Relaxed structures: ZrCo2Al

The Al and Zr atoms of ZrCo2Al were arranged in different patterns on the sites that they share. All patterns used one cell of 16 atoms with 8 of these sites, and the atoms and the lattice relaxed.

ZrCo2Al (Fm-3m), spin-polarized, relaxed in PBEsol (VASP):
{"group": "Fm-3m", "cell": {"a": 5.996}, "sites": [["Al", "4b", 0, 0, 0.5], ["Co", "8c", 0.25, 0.25, 0.25], ["Zr", "4a", 0, 0, 0]]}

ZrCo2Al (P4/mmm), P4/mmm order with 67% unlike pairs, spin-polarized, relaxed in PBEsol (VASP):
{"group": "P4/mmm", "cell": {"a": 4.189, "c": 3.073}, "sites": [["Al", "1a", 0, 0, 0], ["Co", "2e", 0, 0.5, 0.5], ["Zr", "1c", 0.5, 0.5, 0]]}

ZrCo2Al (P4/mmm), P4/mmm order with 67% unlike pairs, spin-polarized, relaxed in r2SCAN (our DFT code) (doubtful):
{"group": "P4/mmm", "cell": {"a": 4.255, "c": 3.077}, "sites": [["Al", "1a", 0, 0, 0], ["Co", "2e", 0, 0.5, 0.5], ["Zr", "1c", 0.5, 0.5, 0]]}

ZrCo2Al (P4/mmm), P4/mmm order with 33% unlike pairs, relaxed in PBEsol (VASP):
{"group": "P4/mmm", "cell": {"a": 3.061, "c": 5.776}, "sites": [["Al", "1b", 0, 0, 0.5], ["Co", "2h", 0.5, 0.5, 0.2659], ["Zr", "1a", 0, 0, 0]]}

ZrCo2Al (P4/mmm), P4/mmm order with 33% unlike pairs, relaxed in r2SCAN (our DFT code):
{"group": "P4/mmm", "cell": {"a": 3.076, "c": 5.807}, "sites": [["Al", "1b", 0, 0, 0.5], ["Co", "2h", 0.5, 0.5, 0.2664], ["Zr", "1a", 0, 0, 0]]}
